Magnetic moments of Na3BiCo2O6 (C2/m)

The starting structure is that of Na3Mn2SbO6 (C2/m), with Mn replaced by Co, and Sb replaced by Bi.

VASP relaxed the atoms and the lattice in PBE+U, with PBE PAW potentials (O, Na_pv, Co, Bi), a 520 eV cutoff, Gaussian smearing of 0.05 eV, U = 3.32 eV on Co d and 5×5×4 k-points along the computed cell's own vectors. r2SCAN was run once at that geometry, with no U, from the same starting spins. The spins are collinear and spin–orbit coupling is left out, so no moment has an orbital part. An atom's moment is the part within a sphere round it, so the atoms' moments needn't add up to the cell's. In a test, such moments on V to Ni lay typically 0.2 to 0.4 μB from measured ordered moments. In a test, a search of spin orders like the one below ended with antiparallel spins for three in four known antiferromagnets, and with parallel ones for seven in eight ferromagnets.

Computing times, on virtual CPUs of a shared Intel Xeon server
Method | k-points | Work | Runs | Total CPU time
PBE+U (VASP) | 5×5×4 | 1 cell of 12 atoms, relaxed | 15 | 4.8 h
r2SCAN (VASP) | 5×5×4 | 1 cell of 12 atoms, fixed geometry | 1 | 19 min
A total includes any relaxation, mostly from another method's geometry, and further runs for band edges, spin states, other properties or references, whose cells and meshes can differ.

The PBE+U formation energy is against the pure elements, each relaxed by the same method but with no U on Co. It includes the fitted corrections of Wang et al. (2021) that the Materials Project uses: −0.687 eV for each O and −1.638 eV for each Co. In a test on known compounds, such values lay typically 0.05 eV per atom from measured enthalpies, and over 0.18 in one case of ten. It doesn't show whether the crystal is stable against other compounds.

The crystal is monoclinic, C2/m (No. 12), with a = 5.528 Å, b = 9.577 Å, c = 5.753 Å, β = 108.5°. These and the sites are of the conventional cell, and the computed one has 12 atoms.

Element | Site | Position | Spin moment in PBE+U (μB) | Spin moment in r2SCAN (μB)
O | 4i | 0.7366, 0, 0.2095 | 0.07 | 0.09
O | 8j | 0.2360, 0.1666, 0.2087 | 0.07 | 0.09
Na | 2d | 0, 1/2, 1/2 | 0.00 | 0.00
Na | 4h | 0, 0.1731, 1/2 | 0.00 | 0.00
Co | 4g | 0, 0.3337, 0 | 2.72 | 2.70
Bi | 2a | 0, 0, 0 | 0.00 | −0.02

Property | Method and value
Net spin moment of the 12-atom cell | PBE+U gives 6.00 μB, r2SCAN gives 6.00 μB
Formation energy | PBE+U gives −1.610 eV/atom
Volume | PBE+U gives 12.03 Å³ per atom

In PBE+U the state given has parallel spins, and a gap at the computed k-points. Its spins started with sizes of 4 μB on Co. The crystal was first relaxed from a start with parallel spins, and two other patterns of signs were then tried at that geometry. The first state is the one given. The nearest other had antiparallel spins that cancel, and lay within 1 meV per atom of Co of it, above or below. So small a difference leaves the true order open. The same was done from low starting moments on Co, which ended 128 meV per atom higher, with up to 1.0 μB on Co. The relaxation kept the symmetry of the atoms and their starting spins. Any distortions of under 0.02 Å were then averaged out.